Pb2ZnGe2O7 (P-421m)

This crystal was modelled from Ca2ZnGe2O7 (P-421m) by replacing Ca by Pb.

Structure relaxed by r2SCAN in the program VASP. Also run on that structure: the hybrid HSE06 (VASP). Relaxed separately: PBEsol (GPAW) and the machine-learned potential MACE-MPA-0.

Computing times, on virtual CPUs of a shared Intel Xeon server
Method | k-points | One run
r2SCAN (VASP) | 3×3×4 | not given
r2SCAN (GPAW) | 3×3×4 | 56 min on 8 CPUs
PBEsol (GPAW) | 3×3×4 | 4.9 min on 8 CPUs
MS2 (VASP) | 3×3×4 | not given
TASK (VASP) | 3×3×4 | not given
sX-LDA (VASP) | 2×2×2 | not given
HSE06 (VASP) | 2×2×2 | not given
MACE-MPA-0 | n/a | under 1 s on 1 CPU
One run is the wall time to compute the 24-atom cell from scratch, at fixed geometry with those k-points, plus any analysis of its bands, orbitals and charges, which differs between methods.

Spin-orbit coupling is left out of the properties listed below, though the crystal holds Pb.

Tetragonal, P-421m (No. 113), with a = 8.223 Å, c = 5.419 Å
O 2c (0, 1/2, 0.137), 4e (0.655, 0.155, 0.278), 8f (0.088, 0.176, 0.202)
Pb 4e (0.327, 0.173, 0.490)
Zn 2a (0, 0, 0)
Ge 4e (0.146, 0.354, 0.041)

Zn has 4 O at 1.96 Å; Ge has 4 O at 1.73 to 1.78 Å; Pb has 3 O at 2.36 to 2.51 Å.

Property | r2SCAN | HSE06 | PBEsol | MACE-MPA-0
Band gap (eV) | 2.75 | 3.55 | 2.11 | n/a
Formation energy (eV/atom) | −1.669 | n/a | −1.503 | −1.655
Volume per atom (Å³) | 15.26 | n/a | 15.18 | 15.87
Harmonic-mean electron mass (m_e) | 0.397 | n/a | 0.390 | n/a
Harmonic-mean hole mass (m_e) | n/a | n/a | 2.61 | n/a

In r2SCAN the gap is nearly direct; the valence edge is mainly O p and Pb s; the conduction edge is mainly Pb p and O s.

At 0 K, MACE-MPA-0 finds almost no stiffness against one strain.